Zr3Ta3Ga4 (Amm2)

This crystal was built from Zr3Ta3Pb4 (Amm2; itself made from Ta3Ga2 by substitution) by replacing Pb by Ga.

Method
PBE: plane-wave DFT (GPAW), gave the structure
PET-OMat-S: machine-learned potential, relaxed for itself

Computing times, on virtual CPUs of a shared server
Method | k-points | One run
PBE (GPAW) | 8×4×4 | 2.8 min on 2 CPUs
PET-OMat-S | n/a | under 1 s on 1 CPU
One run is the wall time to compute the 10-atom cell from scratch, at fixed geometry with those k-points, plus any analysis of its bands, orbitals and charges, which differs between methods.

The density of states is a broadened average over interpolated bands, and can be 20% or more from the value at the Fermi level itself.

Structure
The crystal is orthorhombic (Amm2). Its primitive cell in fractional coordinates:
a, b, c = 3.54, 7.189, 7.189 Å; α, β, γ = 89.6°, 90°, 90°
Zr 0.5 0.1748 0.1748
Zr 0 0.9976 0.5027
Zr 0 0.5027 0.9976
Ta 0.5 0.3276 0.6761
Ta 0.5 0.8232 0.8232
Ta 0.5 0.6761 0.3276
Ga 0 0.1229 0.8711
Ga 0 0.3792 0.3792
Ga 0 0.6248 0.6248
Ga 0 0.8711 0.1229

Stability
At 0 K, PET-OMat-S finds no imaginary vibration in a supercell of 20 atoms.

Properties
Method | Formation energy (eV/atom) | Volume per atom (Å³) | Bulk modulus (GPa) | Density of states at E_F (states/eV per atom)
PBE | −0.352 | 18.30 | n/a | 0.71
PET-OMat-S | −0.354 | 18.28 | 136 | n/a

It has no band gap in PBE, and the states at the Fermi level are mainly Ta d and Zr d.